BaSrMo2O8 (I-4m2)

The starting structure is a calculated one from the Alexandria database (agm004879751).

We optimised the atoms and lattice with plane-wave r2SCAN in our DFT code, keeping the symmetry. We then ran the hybrid HSE06 (our DFT code) on the result. For comparison we relaxed it with PBEsol (VASP) and LDA+U (our DFT code; an effective U of 4 eV on Mo d (orthogonalised atomic orbitals)).

Computing times, on virtual CPUs of a shared AMD EPYC server
Method | k-points | One run
r2SCAN (our DFT code) | 5×5×5 | 46 s on 1 CPU
PBEsol (VASP) | 5×5×5 | not given
LDA+U (our DFT code) | 5×5×5 | 20 s on 1 CPU
r2SCAN-L (VASP) | 5×5×5 | not given
r2SCAN (our DFT code, second run) | 5×5×5 | 25 s on 1 CPU
PBE0 (VASP) | 3×3×3 | not given
HSE06 (our DFT code) | 3×3×3 | 47 s on 1 CPU
HSE06+BSE (VASP) | 4×4×4 | not given
One run is the wall time to compute the 12-atom cell from scratch, at fixed geometry with those k-points, plus any analysis of its bands, orbitals and charges, which differs between methods. The time of a method with +BSE in its name includes its semilocal bands and screening, but not the run whose gap it borrows.

Property | Method and value
Band gap (eV) | r2SCAN gives 4.35, HSE06 gives 5.41, PBEsol gives 3.89, LDA+U gives 3.85
Formation energy (eV/atom) | r2SCAN gives −2.718, PBEsol gives −2.603
Volume per atom (Å³) | r2SCAN gives 17.98, PBEsol gives 17.69, LDA+U gives 17.00
Mean static permittivity | r2SCAN gives 7.3, PBEsol gives 7.7, LDA+U gives 7.4
Bulk modulus (GPa) | PBEsol gives 61, LDA+U gives 70
Harmonic-mean electron mass (m_e) | r2SCAN gives 1.173, PBEsol gives 1.132, LDA+U gives 1.031
Long-wavelength refractive index | r2SCAN gives 1.73, PBEsol gives 1.79, LDA+U gives 1.82
Shear modulus (GPa) | PBEsol gives 19, LDA+U gives 18

In r2SCAN the gap is nearly direct; the valence edge is mainly O p; the conduction edge is mainly Mo d and O p. Excitons were added by the Bethe-Salpeter equation (HSE06+BSE, in VASP), on PBEsol bands moved rigidly to the gap of HSE06. In tests, such excitons' binding energies lay up to 35% above those of published calculations. The ions are held still. In a polar crystal their screening weakens the real binding, at times severalfold if it is well under 1 eV. The equation's k-mesh and limited bands can put its refractive index 5% off, or 10% near the absorption edge. HSE06's gap is often 1 to 3 eV too narrow in a wide-gap crystal, and about 1 eV in a thin film, which puts the excitons too low by as much, and an index up to 15% too high. In HSE06+BSE, the lowest direct exciton's binding energy is 2.15 eV, the lowest bright exciton's energy is 3.65 eV and the mean refractive index at 589 nm is 1.86. The binding energy counts from the smallest direct gap, and that exciton is dark or weak.

A sample of this composition has been made, with a cell that fits I41/a (Nogueira et al., 2013).

At 0 K, r2SCAN finds no imaginary vibration at the zone centre.

Tetragonal, I-4m2 (No. 119), with a = 7.859 Å, c = 6.987 Å
O 8i (0.180, 0, 0.347), 8i (0, 0.326, 0.091)
Sr 2d (1/2, 0, 1/4)
Mo 2b (0, 0, 1/2), 2c (0, 1/2, 1/4)
Ba 2a (0, 0, 0)

Ba has 8 O at 2.64 to 2.81 Å; Sr has 8 O at 2.61 to 2.75 Å; Mo has 4 O at 1.77 Å.